Relaxed structures: MoO2

Biaxial strain was applied to a sheet of MoO2 in its plane. Positive strain is tensile. Only the atoms relaxed in the strained cells.

A sheet of MoO2, +1% biaxial strain in its plane, relaxed in PBEsol:
3
Lattice="1.4113 2.4444 0 -2.8225 0 0 0 0 15.446" pbc="T T F"
O 0 1.63 6.513
Mo -1.411 0.815 7.723
O 0 1.63 8.933

A sheet of MoO2, +2% biaxial strain in its plane, relaxed in PBEsol:
3
Lattice="1.4252 2.4686 0 -2.8505 0 0 0 0 15.446" pbc="T T F"
O 0 1.646 6.52
Mo -1.425 0.823 7.723
O 0 1.646 8.926

A sheet of MoO2, +4% biaxial strain in its plane, relaxed in PBEsol:
3
Lattice="1.4532 2.517 0 -2.9064 0 0 0 0 15.446" pbc="T T F"
O 0 1.678 6.532
Mo -1.453 0.839 7.723
O 0 1.678 8.914
